Relaxed structures: SiGe

Biaxial strain was applied to SiGe in the (11-20) plane. Positive strain is tensile. Indices refer to the conventional cell of the ordered crystal (R-3m). On the cubic axes of the simpler crystal in which Si and Ge aren't told apart, (11-20) is of the type {110}. The atoms and the rest of the lattice relaxed, so that the only stress is the imposed one.

SiGe (R-3m), relaxed in PBEsol (VASP):
{"group": "R-3m", "cell": {"a": 3.92, "c": 19.178}, "sites": [["Ge", "6c", 0, 0, 0.064], ["Si", "6c", 0, 0, 0.4388]]}

SiGe (R-3m), -0.5% biaxial strain in the (11-20) plane, relaxed in PBEsol (VASP):
{"group": "C2/m", "cell": {"a": 6.755, "b": 3.929, "c": 6.747, "beta": 109.49}, "sites": [["Ge", "4i", 0.0637, 0, 0.1924], ["Si", "4i", 0.061, 0.5, 0.6838]]}

SiGe (R-3m), -1% biaxial strain in the (11-20) plane, relaxed in PBEsol (VASP):
{"group": "C2/m", "cell": {"a": 6.721, "b": 3.94, "c": 6.713, "beta": 109.49}, "sites": [["Ge", "4i", 0.0632, 0, 0.1926], ["Si", "4i", 0.0609, 0.5, 0.6841]]}

SiGe (R-3m), -1.5% biaxial strain in the (11-20) plane, relaxed in PBEsol (VASP):
{"group": "C2/m", "cell": {"a": 6.687, "b": 3.95, "c": 6.68, "beta": 109.49}, "sites": [["Ge", "4i", 0.0628, 0, 0.1929], ["Si", "4i", 0.0608, 0.5, 0.6844]]}

SiGe (R-3m), -1.5% biaxial strain in the (11-20) plane, other dimensions held, relaxed in PBEsol (VASP):
{"group": "C2/m", "cell": {"a": 6.687, "b": 3.92, "c": 6.68, "beta": 109.49}, "sites": [["Ge", "4i", 0.0631, 0, 0.1926], ["Si", "4i", 0.061, 0.5, 0.6842]]}
